Relaxed structures: BaAlGe

In BaAlGe, every Ba atom was replaced by Ca, Sr or La. Each began in the structure of BaAlGe, and the atoms and the lattice relaxed within its symmetry.

BaAlGe (P-6m2), relaxed in PBEsol (VASP):
{"group": "P-6m2", "cell": {"a": 4.333, "c": 5.071}, "sites": [["Al", "1f", "2/3", "1/3", 0.5], ["Ba", "1a", 0, 0, 0], ["Ge", "1d", "1/3", "2/3", 0.5]]}

BaAlGe (P-6m2), relaxed in WC (GPAW):
{"group": "P-6m2", "cell": {"a": 4.347, "c": 5.082}, "sites": [["Al", "1f", "2/3", "1/3", 0.5], ["Ba", "1a", 0, 0, 0], ["Ge", "1d", "1/3", "2/3", 0.5]]}

BaAlGe (P-6m2), relaxed in rev-vdW-DF2 (CP2K):
{"group": "P-6m2", "cell": {"a": 4.388, "c": 5.151}, "sites": [["Al", "1f", "2/3", "1/3", 0.5], ["Ba", "1a", 0, 0, 0], ["Ge", "1d", "1/3", "2/3", 0.5]]}

CaAlGe (P-6m2), unstable to distortion according to a learned potential, relaxed in PBEsol (VASP):
{"group": "P-6m2", "cell": {"a": 4.223, "c": 4.326}, "sites": [["Al", "1f", "2/3", "1/3", 0.5], ["Ca", "1a", 0, 0, 0], ["Ge", "1d", "1/3", "2/3", 0.5]]}

CaAlGe (P-6m2), unstable to distortion according to a learned potential, relaxed in r2SCAN (VASP):
{"group": "P-6m2", "cell": {"a": 4.226, "c": 4.441}, "sites": [["Al", "1f", "2/3", "1/3", 0.5], ["Ca", "1a", 0, 0, 0], ["Ge", "1d", "1/3", "2/3", 0.5]]}

SrAlGe (P-6m2), relaxed in PBEsol (VASP):
{"group": "P-6m2", "cell": {"a": 4.283, "c": 4.677}, "sites": [["Al", "1f", "2/3", "1/3", 0.5], ["Ge", "1d", "1/3", "2/3", 0.5], ["Sr", "1a", 0, 0, 0]]}

SrAlGe (P-6m2), relaxed in rev-vdW-DF2 (CP2K):
{"group": "P-6m2", "cell": {"a": 4.327, "c": 4.741}, "sites": [["Al", "1f", "2/3", "1/3", 0.5], ["Ge", "1d", "1/3", "2/3", 0.5], ["Sr", "1a", 0, 0, 0]]}

LaAlGe (P-6m2), relaxed in PBEsol (VASP):
{"group": "P-6m2", "cell": {"a": 4.28, "c": 4.32}, "sites": [["Al", "1f", "2/3", "1/3", 0.5], ["Ge", "1d", "1/3", "2/3", 0.5], ["La", "1a", 0, 0, 0]]}

LaAlGe (P-6m2), relaxed in WC (GPAW):
{"group": "P-6m2", "cell": {"a": 4.294, "c": 4.323}, "sites": [["Al", "1f", "2/3", "1/3", 0.5], ["Ge", "1d", "1/3", "2/3", 0.5], ["La", "1a", 0, 0, 0]]}

LaAlGe (P-6m2), relaxed in r2SCAN (VASP):
{"group": "P-6m2", "cell": {"a": 4.285, "c": 4.458}, "sites": [["Al", "1f", "2/3", "1/3", 0.5], ["Ge", "1d", "1/3", "2/3", 0.5], ["La", "1a", 0, 0, 0]]}

CaAlGe (P-6m2), held on the lattice of BaAlGe, relaxed in PBEsol (VASP):
{"group": "P-6m2", "cell": {"a": 4.333, "c": 5.071}, "sites": [["Al", "1f", "2/3", "1/3", 0.5], ["Ca", "1a", 0, 0, 0], ["Ge", "1d", "1/3", "2/3", 0.5]]}

CaAlGe (P-6m2), held on the lattice of BaAlGe, relaxed in r2SCAN (VASP):
{"group": "P-6m2", "cell": {"a": 4.348, "c": 5.209}, "sites": [["Al", "1f", "2/3", "1/3", 0.5], ["Ca", "1a", 0, 0, 0], ["Ge", "1d", "1/3", "2/3", 0.5]]}
